Relaxed structures: Ca2Sc2Sb2P

One point defect at a time was put into Ca2Sc2Sb2P: Ca vacancy; Sc vacancy; P-on-Sb antisite. The perfect cell has 35 atoms. Its lattice was held, and the atoms relaxed.

Ca2Sc2Sb2P (I4/mmm), relaxed in PBEsol:
{"group": "I4/mmm", "cell": {"a": 4.833, "c": 15.858}, "sites": [["Ca", "4e", 0, 0, 0.1731], ["P", "2a", 0, 0, 0], ["Sb", "4e", 0, 0, 0.3716], ["Sc", "4c", 0, 0.5, 0]]}

Ca2Sc2Sb2P (I4/mmm), relaxed in r2SCAN+D3(BJ):
{"group": "I4/mmm", "cell": {"a": 4.848, "c": 15.958}, "sites": [["Ca", "4e", 0, 0, 0.1731], ["P", "2a", 0, 0, 0], ["Sb", "4e", 0, 0, 0.3702], ["Sc", "4c", 0, 0.5, 0]]}

A neutral Ca vacancy in Ca2Sc2Sb2P (I4/mmm), 35-atom cell, relaxed in r2SCAN:
{"group": "I4", "cell": {"a": 10.908, "c": 16.073}, "sites": [["Ca", "2a", 0, 0, 0.4323], ["Ca", "8c", 0.0921, 0.2962, 0.2724], ["Ca", "8c", 0.101, 0.2911, 0.923], ["P", "2a", 0, 0, 0.6048], ["P", "8c", 0.1029, 0.3003, 0.0972], ["Sb", "2a", 0, 0, 0.2313], ["Sb", "2a", 0, 0, 0.9732], ["Sb", "8c", 0.1011, 0.3007, 0.47], ["Sb", "8c", 0.1038, 0.3103, 0.7261], ["Sc", "4b", 0, 0.5, 0.0963], ["Sc", "8c", 0.0977, 0.8006, 0.0963], ["Sc", "8c", 0.1024, 0.8036, 0.6132]]}

A neutral Ca vacancy in Ca2Sc2Sb2P (I4/mmm), 35-atom cell, relaxed in PBEsol:
{"group": "I4", "cell": {"a": 10.806, "c": 15.858}, "sites": [["Ca", "2a", 0, 0, 0.434], ["Ca", "8c", 0.0927, 0.2955, 0.2724], ["Ca", "8c", 0.1011, 0.2921, 0.9228], ["P", "2a", 0, 0, 0.6095], ["P", "8c", 0.1024, 0.3002, 0.0968], ["Sb", "2a", 0, 0, 0.2304], ["Sb", "2a", 0, 0, 0.973], ["Sb", "8c", 0.0999, 0.2987, 0.4716], ["Sb", "8c", 0.1042, 0.3105, 0.7252], ["Sc", "4b", 0, 0.5, 0.0965], ["Sc", "8c", 0.0977, 0.8012, 0.0965], ["Sc", "8c", 0.1014, 0.8025, 0.6115]]}

A neutral Sc vacancy in Ca2Sc2Sb2P (I4/mmm), 35-atom cell, relaxed in r2SCAN:
{"group": "C2/m", "cell": {"a": 15.426, "b": 16.073, "c": 10.908, "beta": 135.0}, "sites": [["Ca", "4h", 0, 0.1753, 0.5], ["Ca", "8j", 0.1015, 0.3267, 0.8959], ["Ca", "8j", 0.1821, 0.1709, 0.2751], ["P", "2c", 0, 0, 0.5], ["P", "4i", 0.0942, 0.5, 0.8909], ["P", "4i", 0.176, 0, 0.2628], ["Sb", "4h", 0, 0.3737, 0.5], ["Sb", "8j", 0.108, 0.1331, 0.8926], ["Sb", "8j", 0.1998, 0.3713, 0.3054], ["Sc", "2b", 0, 0.5, 0], ["Sc", "4i", 0.0837, 0, 0.3739], ["Sc", "4i", 0.1146, 0.5, 0.4166], ["Sc", "4i", 0.2022, 0.5, 0.8016], ["Sc", "4i", 0.2071, 0, 0.8005]]}

A neutral Sc vacancy in Ca2Sc2Sb2P (I4/mmm), 35-atom cell, relaxed in PBEsol:
{"group": "C2/m", "cell": {"a": 15.282, "b": 15.858, "c": 10.806, "beta": 135.0}, "sites": [["Ca", "4h", 0, 0.1752, 0.5], ["Ca", "8j", 0.1013, 0.3262, 0.8971], ["Ca", "8j", 0.184, 0.1713, 0.2776], ["P", "2c", 0, 0, 0.5], ["P", "4i", 0.0926, 0.5, 0.8885], ["P", "4i", 0.1711, 0, 0.2554], ["Sb", "4h", 0, 0.3744, 0.5], ["Sb", "8j", 0.1077, 0.1312, 0.8933], ["Sb", "8j", 0.2005, 0.3724, 0.3066], ["Sc", "2b", 0, 0.5, 0], ["Sc", "4i", 0.0895, 0, 0.3823], ["Sc", "4i", 0.1162, 0.5, 0.4206], ["Sc", "4i", 0.2014, 0.5, 0.8002], ["Sc", "4i", 0.2057, 0, 0.8035]]}

A neutral P-on-Sb antisite in Ca2Sc2Sb2P (I4/mmm), 35-atom cell, relaxed in r2SCAN:
{"group": "I4", "cell": {"a": 10.908, "c": 16.073}, "sites": [["Ca", "2a", 0, 0, 0.431], ["Ca", "2a", 0, 0, 0.7887], ["Ca", "8c", 0.1021, 0.2823, 0.2717], ["Ca", "8c", 0.1048, 0.3276, 0.9264], ["P", "2a", 0, 0, 0.6042], ["P", "2a", 0, 0, 0.9789], ["P", "8c", 0.0984, 0.2983, 0.0996], ["Sb", "2a", 0, 0, 0.2275], ["Sb", "8c", 0.0958, 0.2989, 0.7327], ["Sb", "8c", 0.1042, 0.2978, 0.4701], ["Sc", "4b", 0, 0.5, 0.112], ["Sc", "8c", 0.0938, 0.8142, 0.0742], ["Sc", "8c", 0.1026, 0.8006, 0.6117]]}

A neutral P-on-Sb antisite in Ca2Sc2Sb2P (I4/mmm), 35-atom cell, relaxed in PBEsol:
{"group": "I4", "cell": {"a": 10.806, "c": 15.858}, "sites": [["Ca", "2a", 0, 0, 0.4306], ["Ca", "2a", 0, 0, 0.7875], ["Ca", "8c", 0.0995, 0.2864, 0.2722], ["Ca", "8c", 0.1049, 0.3217, 0.9262], ["P", "2a", 0, 0, 0.6047], ["P", "2a", 0, 0, 0.9803], ["P", "8c", 0.0988, 0.2987, 0.1001], ["Sb", "2a", 0, 0, 0.2257], ["Sb", "8c", 0.1, 0.3004, 0.7303], ["Sb", "8c", 0.1021, 0.298, 0.4721], ["Sc", "4b", 0, 0.5, 0.1067], ["Sc", "8c", 0.094, 0.8132, 0.0787], ["Sc", "8c", 0.1004, 0.7993, 0.6098]]}

A neutral P-on-Sb antisite in Ca2Sc2Sb2P (I4/mmm), 35-atom cell, relaxed in r2SCAN+D3(BJ):
{"group": "I4", "cell": {"a": 10.841, "c": 15.958}, "sites": [["Ca", "2a", 0, 0, 0.4302], ["Ca", "2a", 0, 0, 0.7885], ["Ca", "8c", 0.1011, 0.2834, 0.2722], ["Ca", "8c", 0.1047, 0.3256, 0.9262], ["P", "2a", 0, 0, 0.6037], ["P", "2a", 0, 0, 0.9777], ["P", "8c", 0.0984, 0.2982, 0.1001], ["Sb", "2a", 0, 0, 0.2273], ["Sb", "8c", 0.0969, 0.2991, 0.7327], ["Sb", "8c", 0.1036, 0.2979, 0.4703], ["Sc", "4b", 0, 0.5, 0.1107], ["Sc", "8c", 0.0939, 0.814, 0.0747], ["Sc", "8c", 0.101, 0.7997, 0.6115]]}
